Relaxed structures: Ta2IrGa3

In Ta2IrGa3, one Ta atom in 12 was replaced by Ti, Zr or Nb. All runs used one cell of 36 atoms, in which the atoms and the lattice relaxed.

Ta2IrGa3 (P63/mmc), relaxed in r2SCAN:
{"group": "P6_3/mmc", "cell": {"a": 5.107, "c": 8.058}, "sites": [["Ga", "6h", 0.172, 0.344, 0.75], ["Ir", "2a", 0, 0, 0], ["Ta", "4f", "1/3", "2/3", 0.0729]]}

Ta2IrGa3 (P63/mmc), relaxed in PBEsol:
{"group": "P6_3/mmc", "cell": {"a": 5.089, "c": 8.028}, "sites": [["Ga", "6h", 0.1722, 0.3444, 0.25], ["Ir", "2a", 0, 0, 0], ["Ta", "4f", "1/3", "2/3", 0.5728]]}

Ta2IrGa3 (P63/mmc), relaxed in HSEsol:
{"group": "P6_3/mmc", "cell": {"a": 5.075, "c": 7.999}, "sites": [["Ga", "6h", 0.1717, 0.3435, 0.75], ["Ir", "2a", 0, 0, 0], ["Ta", "4f", "1/3", "2/3", 0.0731]]}

Ta2IrGa3 (P63/mmc), relaxed in HSE06:
{"group": "P6_3/mmc", "cell": {"a": 5.115, "c": 8.054}, "sites": [["Ga", "6h", 0.1716, 0.3432, 0.75], ["Ir", "2a", 0, 0, 0], ["Ta", "4f", "1/3", "2/3", 0.0734]]}

Ti substituting for Ta in Ta2IrGa3 (P63/mmc), 1 in 12, relaxed in r2SCAN:
{"group": "R3", "cell": {"a": 8.837, "c": 24.211}, "sites": [["Ga", "9b", 0.0002, 0.4952, 0.0828], ["Ga", "9b", 0.0009, 0.8389, 0.5834], ["Ga", "9b", 0.001, 0.4952, 0.7501], ["Ga", "9b", 0.1612, 0.1608, 0.9165], ["Ga", "9b", 0.1618, 0.3346, 0.75], ["Ga", "9b", 0.162, 0.1614, 0.25], ["Ir", "9b", 0.0018, 0.6675, 0.4999], ["Ir", "9b", 0.0037, 0.6667, 0.6666], ["Ta", "3a", 0, 0, 0.1442], ["Ta", "3a", 0, 0, 0.3576], ["Ta", "3a", 0, 0, 0.4758], ["Ta", "3a", 0, 0, 0.691], ["Ta", "3a", 0, 0, 0.8091], ["Ta", "9b", 0.0001, 0.3368, 0.9755], ["Ta", "9b", 0.0007, 0.3351, 0.8578], ["Ti", "3a", 0, 0, 0.024]]}

Ti substituting for Ta in Ta2IrGa3 (P63/mmc), 1 in 12, relaxed in PBEsol:
{"group": "R3", "cell": {"a": 8.807, "c": 24.112}, "sites": [["Ga", "9b", 0.0001, 0.4945, 0.083], ["Ga", "9b", 0.0008, 0.8391, 0.5833], ["Ga", "9b", 0.0014, 0.4955, 0.75], ["Ga", "9b", 0.161, 0.1607, 0.9169], ["Ga", "9b", 0.1616, 0.1611, 0.25], ["Ga", "9b", 0.162, 0.3351, 0.7498], ["Ir", "9b", 0.0016, 0.6667, 0.6666], ["Ir", "9b", 0.0016, 0.6671, 0.4999], ["Ta", "3a", 0, 0, 0.1441], ["Ta", "3a", 0, 0, 0.3577], ["Ta", "3a", 0, 0, 0.4758], ["Ta", "3a", 0, 0, 0.691], ["Ta", "3a", 0, 0, 0.8091], ["Ta", "9b", 0.0001, 0.336, 0.9755], ["Ta", "9b", 0.0006, 0.3347, 0.8578], ["Ti", "3a", 0, 0, 0.0239]]}

Ti substituting for Ta in Ta2IrGa3 (P63/mmc), 1 in 12, relaxed in HSE06:
{"group": "R3", "cell": {"a": 8.848, "c": 24.214}, "sites": [["Ga", "9b", 0.0002, 0.4969, 0.4148], ["Ga", "9b", 0.0003, 0.4947, 0.7509], ["Ga", "9b", 0.0009, 0.8384, 0.9175], ["Ga", "9b", 0.1608, 0.3335, 0.4172], ["Ga", "9b", 0.1613, 0.1608, 0.2486], ["Ga", "9b", 0.1629, 0.1622, 0.5835], ["Ir", "9b", 0.001, 0.664, 0.4997], ["Ir", "9b", 0.0119, 0.6668, 0], ["Ta", "3a", 0, 0, 0.0244], ["Ta", "3a", 0, 0, 0.1426], ["Ta", "3a", 0, 0, 0.4774], ["Ta", "3a", 0, 0, 0.691], ["Ta", "3a", 0, 0, 0.8092], ["Ta", "9b", 0.0007, 0.339, 0.3088], ["Ta", "9b", 0.0016, 0.3366, 0.1915], ["Ti", "3a", 0, 0, 0.3577]]}

Zr substituting for Ta in Ta2IrGa3 (P63/mmc), 1 in 12, relaxed in r2SCAN:
{"group": "R3", "cell": {"a": 8.862, "c": 24.278}, "sites": [["Ga", "9b", 0.0005, 0.8384, 0.7507], ["Ga", "9b", 0.0013, 0.4954, 0.9162], ["Ga", "9b", 0.0013, 0.839, 0.4166], ["Ga", "9b", 0.1617, 0.3345, 0.583], ["Ga", "9b", 0.1621, 0.3337, 0.9169], ["Ga", "9b", 0.1623, 0.1607, 0.0834], ["Ir", "9b", 0.0001, 0.6678, 0.6667], ["Ir", "9b", 0.0005, 0.6682, 0.8333], ["Ta", "3a", 0, 0, 0.1908], ["Ta", "3a", 0, 0, 0.3091], ["Ta", "3a", 0, 0, 0.521], ["Ta", "3a", 0, 0, 0.8577], ["Ta", "3a", 0, 0, 0.9758], ["Ta", "9b", 0.0001, 0.339, 0.6916], ["Ta", "9b", 0.0024, 0.3338, 0.1421], ["Zr", "3a", 0, 0, 0.6442]]}

Zr substituting for Ta in Ta2IrGa3 (P63/mmc), 1 in 12, relaxed in PBEsol:
{"group": "R3", "cell": {"a": 8.83, "c": 24.174}, "sites": [["Ga", "9b", 0.0004, 0.8385, 0.7504], ["Ga", "9b", 0.0008, 0.495, 0.9163], ["Ga", "9b", 0.0012, 0.8392, 0.4167], ["Ga", "9b", 0.1614, 0.3341, 0.5831], ["Ga", "9b", 0.1616, 0.3336, 0.9168], ["Ga", "9b", 0.162, 0.1605, 0.0834], ["Ir", "9b", 0, 0.6666, 0.6667], ["Ir", "9b", 0.0005, 0.6681, 0.8333], ["Ta", "3a", 0, 0, 0.1909], ["Ta", "3a", 0, 0, 0.3091], ["Ta", "3a", 0, 0, 0.5213], ["Ta", "3a", 0, 0, 0.8577], ["Ta", "3a", 0, 0, 0.9757], ["Ta", "9b", 0.0001, 0.3382, 0.6916], ["Ta", "9b", 0.0019, 0.3336, 0.1421], ["Zr", "3a", 0, 0, 0.6442]]}

Zr substituting for Ta in Ta2IrGa3 (P63/mmc), 1 in 12, relaxed in HSE06:
{"group": "R3", "cell": {"a": 8.874, "c": 24.269}, "sites": [["Ga", "9b", 0.0004, 0.4963, 0.0825], ["Ga", "9b", 0.0014, 0.4954, 0.4174], ["Ga", "9b", 0.0017, 0.8389, 0.5836], ["Ga", "9b", 0.1622, 0.3348, 0.0841], ["Ga", "9b", 0.1623, 0.1618, 0.9155], ["Ga", "9b", 0.1629, 0.1617, 0.2501], ["Ir", "9b", 0.0027, 0.6686, 0.4999], ["Ir", "9b", 0.0047, 0.6667, 0.6666], ["Ta", "3a", 0, 0, 0.1458], ["Ta", "3a", 0, 0, 0.3576], ["Ta", "3a", 0, 0, 0.4758], ["Ta", "3a", 0, 0, 0.691], ["Ta", "3a", 0, 0, 0.809], ["Ta", "9b", 0.0001, 0.3402, 0.9749], ["Ta", "9b", 0.001, 0.3369, 0.8583], ["Zr", "3a", 0, 0, 0.0223]]}

Nb substituting for Ta in Ta2IrGa3 (P63/mmc), 1 in 12, relaxed in r2SCAN:
{"group": "R3", "cell": {"a": 8.851, "c": 24.165}, "sites": [["Ga", "9b", 0, 0.8387, 0.2497], ["Ga", "9b", 0, 0.8385, 0.5837], ["Ga", "9b", 0.0001, 0.4949, 0.0831], ["Ga", "9b", 0.1611, 0.3334, 0.0837], ["Ga", "9b", 0.1612, 0.1612, 0.9166], ["Ga", "9b", 0.1616, 0.3334, 0.7498], ["Ir", "9b", 0.0007, 0.6669, 0.5], ["Ir", "9b", 0.0025, 0.6691, 0.9999], ["Nb", "3a", 0, 0, 0.6913], ["Ta", "3a", 0, 0, 0.0244], ["Ta", "3a", 0, 0, 0.1423], ["Ta", "3a", 0, 0, 0.3577], ["Ta", "3a", 0, 0, 0.4758], ["Ta", "3a", 0, 0, 0.8092], ["Ta", "9b", 0.0003, 0.3336, 0.191], ["Ta", "9b", 0.0004, 0.3337, 0.3091]]}

Nb substituting for Ta in Ta2IrGa3 (P63/mmc), 1 in 12, relaxed in PBEsol:
{"group": "R3", "cell": {"a": 8.821, "c": 24.069}, "sites": [["Ga", "9b", 0, 0.4942, 0.583], ["Ga", "9b", 0.0001, 0.4946, 0.2503], ["Ga", "9b", 0.0001, 0.8391, 0.4167], ["Ga", "9b", 0.1611, 0.161, 0.0836], ["Ga", "9b", 0.1613, 0.1613, 0.7496], ["Ga", "9b", 0.1614, 0.3334, 0.2502], ["Ir", "9b", 0.0001, 0.6644, 0.6668], ["Ir", "9b", 0.0003, 0.6673, 0.5], ["Nb", "3a", 0, 0, 0.642], ["Ta", "3a", 0, 0, 0.191], ["Ta", "3a", 0, 0, 0.309], ["Ta", "3a", 0, 0, 0.5242], ["Ta", "3a", 0, 0, 0.8576], ["Ta", "3a", 0, 0, 0.9757], ["Ta", "9b", 0.0001, 0.3331, 0.6909], ["Ta", "9b", 0.0003, 0.3336, 0.4757]]}

Nb substituting for Ta in Ta2IrGa3 (P63/mmc), 1 in 12, relaxed in HSEsol:
{"group": "R3", "cell": {"a": 8.794, "c": 23.982}, "sites": [["Ga", "9b", 0.0001, 0.8382, 0.2504], ["Ga", "9b", 0.0001, 0.4952, 0.083], ["Ga", "9b", 0.1614, 0.3334, 0.7504], ["Ga", "9b", 0.1614, 0.1614, 0.5833], ["Ga", "9b", 0.1615, 0.1615, 0.9164], ["Ga", "9b", 0.1618, 0.3334, 0.083], ["Ir", "9b", 0.0009, 0.6669, 0.1666], ["Ir", "9b", 0.0026, 0.6692, 0.6666], ["Nb", "3a", 0, 0, 0.3581], ["Ta", "3a", 0, 0, 0.0245], ["Ta", "3a", 0, 0, 0.1424], ["Ta", "3a", 0, 0, 0.4756], ["Ta", "3a", 0, 0, 0.6911], ["Ta", "3a", 0, 0, 0.8089], ["Ta", "9b", 0.0005, 0.3337, 0.8577], ["Ta", "9b", 0.0008, 0.334, 0.9757]]}

Nb substituting for Ta in Ta2IrGa3 (P63/mmc), 1 in 12, relaxed in HSE06:
{"group": "R3", "cell": {"a": 8.863, "c": 24.149}, "sites": [["Ga", "9b", 0.0001, 0.4948, 0.9162], ["Ga", "9b", 0.0001, 0.4952, 0.5837], ["Ga", "9b", 0.0001, 0.8384, 0.417], ["Ga", "9b", 0.1615, 0.1615, 0.75], ["Ga", "9b", 0.162, 0.162, 0.0829], ["Ga", "9b", 0.162, 0.3335, 0.5837], ["Ir", "9b", 0.0001, 0.6638, 0.0001], ["Ir", "9b", 0.0003, 0.6678, 0.8333], ["Nb", "3a", 0, 0, 0.9751], ["Ta", "3a", 0, 0, 0.1911], ["Ta", "3a", 0, 0, 0.3088], ["Ta", "3a", 0, 0, 0.5245], ["Ta", "3a", 0, 0, 0.6421], ["Ta", "3a", 0, 0, 0.8578], ["Ta", "9b", 0.0001, 0.3328, 0.1422], ["Ta", "9b", 0.0002, 0.3325, 0.0244]]}
